Relaxed structures: WMoC2

In WMoC2, every Mo atom was replaced by Nb or Ta. Each began in the structure of WMoC2, and the atoms and the lattice relaxed within its symmetry.

WMoC2 (Imm2), relaxed in PBEsol (our DFT code):
{"group": "Imm2", "cell": {"a": 2.896, "b": 5.632, "c": 5.015}, "sites": [["C", "4d", 0, 0.2494, 0.6666], ["Mo", "2a", 0, 0, 0.0012], ["W", "2b", 0, 0.5, 0.999]]}

WMoC2 (Imm2), relaxed in r2SCAN (our DFT code):
{"group": "Imm2", "cell": {"a": 2.912, "b": 5.653, "c": 5.043}, "sites": [["C", "4d", 0, 0.2491, 0.6666], ["Mo", "2a", 0, 0, 0.0012], ["W", "2b", 0, 0.5, 0.9988]]}

WNbC2 (Imm2), relaxed in PBEsol (our DFT code):
{"group": "Imm2", "cell": {"a": 2.948, "b": 5.699, "c": 5.132}, "sites": [["C", "4d", 0, 0.2409, 0.6663], ["Nb", "2a", 0, 0, 0.0003], ["W", "2b", 0, 0.5, 0.0003]]}

WNbC2 (Imm2), relaxed in PBE (GPAW):
{"group": "Imm2", "cell": {"a": 2.969, "b": 5.732, "c": 5.17}, "sites": [["C", "4d", 0, 0.2409, 0.6664], ["Nb", "2a", 0, 0, 0.0002], ["W", "2b", 0, 0.5, 0.0003]]}

WTaC2 (Imm2), relaxed in PBE (GPAW):
{"group": "Imm2", "cell": {"a": 2.973, "b": 5.743, "c": 5.173}, "sites": [["C", "4d", 0, 0.2416, 0.6662], ["Ta", "2a", 0, 0, 0.9998], ["W", "2b", 0, 0.5, 0.0012]]}

WTaC2 (Imm2), relaxed in r2SCAN (our DFT code):
{"group": "Imm2", "cell": {"a": 2.964, "b": 5.719, "c": 5.158}, "sites": [["C", "4d", 0, 0.2413, 0.6662], ["Ta", "2a", 0, 0, 0.9995], ["W", "2b", 0, 0.5, 0.0014]]}

WTaC2 (Imm2), held on the lattice of WMoC2, relaxed in PBEsol (our DFT code):
{"group": "Imm2", "cell": {"a": 2.896, "b": 5.632, "c": 5.015}, "sites": [["C", "4d", 0, 0.2425, 0.6662], ["Ta", "2a", 0, 0, 0.0003], ["W", "2b", 0, 0.5, 0.0007]]}

WTaC2 (Imm2), held on the lattice of WMoC2, relaxed in PBE (GPAW):
{"group": "Imm2", "cell": {"a": 2.917, "b": 5.668, "c": 5.052}, "sites": [["C", "4d", 0, 0.2422, 0.6661], ["Ta", "2a", 0, 0, 0.0004], ["W", "2b", 0, 0.5, 0.0006]]}

WTaC2 (Imm2), held on the lattice of WMoC2, relaxed in r2SCAN (our DFT code):
{"group": "Imm2", "cell": {"a": 2.912, "b": 5.653, "c": 5.043}, "sites": [["C", "4d", 0, 0.2419, 0.6661], ["Ta", "2a", 0, 0, 0.0002], ["W", "2b", 0, 0.5, 0.0008]]}
